Trigonal Cd2AsPSe6 from first principles

This crystal was built from CdPSe3 (R-3) by replacing 50% of the P by As in an ordered pattern.

Method
We optimised the atoms and lattice with plane-wave r2SCAN+D3(BJ) in our DFT code, keeping the symmetry. We then ran the hybrid HSE06@PBE (GPAW) on the result. For comparison we relaxed it with rVV10 (our DFT code) and the machine-learned potential PET-OMAD-S+D3(BJ).

Computing times, on virtual CPUs of a shared Intel Xeon (Granite Rapids) server
Method | k-points | One run
r2SCAN+D3(BJ) (our DFT code) | 5×5×5 | 3.5 min on 1 CPU
r2SCAN+D3(BJ) (VASP) | 5×5×5 | not given
rVV10 (our DFT code) | 5×5×5 | 3.6 min on 1 CPU
GLLB-SC (GPAW) | 5×5×5 | not given
HSE06@PBE (GPAW) | 3×3×3 | not given
PET-OMAD-S+D3(BJ) | n/a | under 1 s on 1 CPU
One run is the wall time to compute the 10-atom cell from scratch, at fixed geometry with those k-points, plus any analysis of its bands, orbitals and charges, which differs between methods.

The formation energy's elemental references include orthorhombic P.

Structure
data_Cd2AsPSe6
_symmetry_space_group_name_H-M 'R3'
_symmetry_Int_Tables_number 146
_cell_length_a 6.563
_cell_length_b 6.563
_cell_length_c 20.328
_cell_angle_alpha 90
_cell_angle_beta 90
_cell_angle_gamma 120
loop_
_atom_site_label
_atom_site_fract_x
_atom_site_fract_y
_atom_site_fract_z
As1 0 0 0.557
P1 0 0 0.4405
Se1 0.346 0.0105 0.2553
Se2 0.3218 0.3394 0.0787
Cd1 0 0 0.8285
Cd2 0 0 0.172

Cd has 6 Se at 2.81 to 2.88 Å; As has 1 P at 2.37 and 3 Se at 2.31 Å.

Stability
At 0 K, rVV10 finds no imaginary vibration at the zone centre.

Properties
Property | r2SCAN+D3(BJ) | HSE06@PBE | rVV10 | PET-OMAD-S+D3(BJ)
Band gap (eV) | 1.48 | 1.88 | 0.75 | n/a
Formation energy (eV/atom) | −0.357 | n/a | −0.230 | −0.194
Volume per atom (Å³) | 25.28 | n/a | 26.05 | 22.91
Bulk modulus (GPa) | 28 | n/a | 30 | 37
Harmonic-mean electron mass (m_e) | 0.222 | n/a | 0.149 | n/a
Harmonic-mean hole mass (m_e) | 0.85 | n/a | n/a | n/a
Shear modulus (GPa) | 16 | n/a | 15 | 20

In r2SCAN+D3(BJ) the gap is indirect; the valence edge is mainly Se p.